Relaxed structures: Ti4PdCu

The crystal structure of Ti4PdCu was changed from P4/mmm to I422 or Cmmm. The composition was held, and the atoms and the lattice relaxed within each structure's symmetry.

Ti4PdCu (P4/mmm), relaxed in r2SCAN (VASP):
{"group": "P4/mmm", "cell": {"a": 2.925, "c": 10.974}, "sites": [["Cu", "1d", 0.5, 0.5, 0.5], ["Pd", "1a", 0, 0, 0], ["Ti", "2g", 0, 0, 0.3422], ["Ti", "2h", 0.5, 0.5, 0.1691]]}

Ti4PdCu (P4/mmm), relaxed in PBEsol (GPAW):
{"group": "P4/mmm", "cell": {"a": 2.903, "c": 10.854}, "sites": [["Cu", "1d", 0.5, 0.5, 0.5], ["Pd", "1a", 0, 0, 0], ["Ti", "2g", 0, 0, 0.3419], ["Ti", "2h", 0.5, 0.5, 0.1692]]}

Ti4PdCu (P4/mmm), relaxed in vdW-DF2 (VASP):
{"group": "P4/mmm", "cell": {"a": 2.996, "c": 11.182}, "sites": [["Cu", "1d", 0.5, 0.5, 0.5], ["Pd", "1a", 0, 0, 0], ["Ti", "2g", 0, 0, 0.3403], ["Ti", "2h", 0.5, 0.5, 0.1713]]}

Ti4PdCu (I422), relaxed in PBEsol (GPAW):
{"group": "I422", "cell": {"a": 6.169, "c": 4.925}, "sites": [["Cu", "2b", 0, 0, 0.5], ["Pd", "2a", 0, 0, 0], ["Ti", "8j", 0.1529, 0.3471, 0.75]]}

Ti4PdCu (I422), relaxed in vdW-DF2 (VASP):
{"group": "I422", "cell": {"a": 6.349, "c": 5.094}, "sites": [["Cu", "2b", 0, 0, 0.5], ["Pd", "2a", 0, 0, 0], ["Ti", "8j", 0.1507, 0.3493, 0.75]]}

Ti4PdCu (Cmmm), relaxed in vdW-DF2 (VASP):
{"group": "Cmmm", "cell": {"a": 4.226, "b": 11.273, "c": 4.229}, "sites": [["Cu", "2c", 0, 0.5, 0.5], ["Pd", "2a", 0, 0, 0], ["Ti", "4i", 0, 0.3346, 0], ["Ti", "4j", 0, 0.1665, 0.5]]}
